Relaxed structures: KSc2CuO4

Hydrostatic pressure was applied to KSc2CuO4. The atoms and the lattice relaxed at each pressure.

KSc2CuO4 (C2/m), relaxed in PBEsol (GPAW):
{"group": "C2/m", "cell": {"a": 13.192, "b": 3.217, "c": 5.509, "beta": 114.11}, "sites": [["Cu", "2a", 0, 0, 0], ["K", "2d", 0, 0.5, 0.5], ["O", "4i", 0.1374, 0, 0.3008], ["O", "4i", 0.182, 0.5, 0.8256], ["Sc", "4i", 0.2297, 0.5, 0.2174]]}

KSc2CuO4 (C2/m), at 2 GPa, relaxed in PBEsol (GPAW) (doubtful):
{"group": "C2/m", "cell": {"a": 12.96, "b": 3.201, "c": 5.462, "beta": 113.44}, "sites": [["Cu", "2a", 0, 0, 0], ["K", "2d", 0, 0.5, 0.5], ["O", "4i", 0.1369, 0, 0.3073], ["O", "4i", 0.1809, 0.5, 0.8282], ["Sc", "4i", 0.2307, 0.5, 0.2212]]}

KSc2CuO4 (C2/m), at 4 GPa, relaxed in PBEsol (GPAW) (doubtful):
{"group": "C2/m", "cell": {"a": 12.743, "b": 3.184, "c": 5.426, "beta": 112.71}, "sites": [["Cu", "2a", 0, 0, 0], ["K", "2d", 0, 0.5, 0.5], ["O", "4i", 0.1363, 0, 0.3123], ["O", "4i", 0.1796, 0.5, 0.8309], ["Sc", "4i", 0.2314, 0.5, 0.2239]]}

KSc2CuO4 (C2/m), at 8 GPa, relaxed in PBEsol (GPAW) (doubtful):
{"group": "C2/m", "cell": {"a": 12.377, "b": 3.151, "c": 5.375, "beta": 111.44}, "sites": [["Cu", "2a", 0, 0, 0], ["K", "2d", 0, 0.5, 0.5], ["O", "4i", 0.1356, 0, 0.3198], ["O", "4i", 0.1768, 0.5, 0.8363], ["Sc", "4i", 0.2327, 0.5, 0.2282]]}
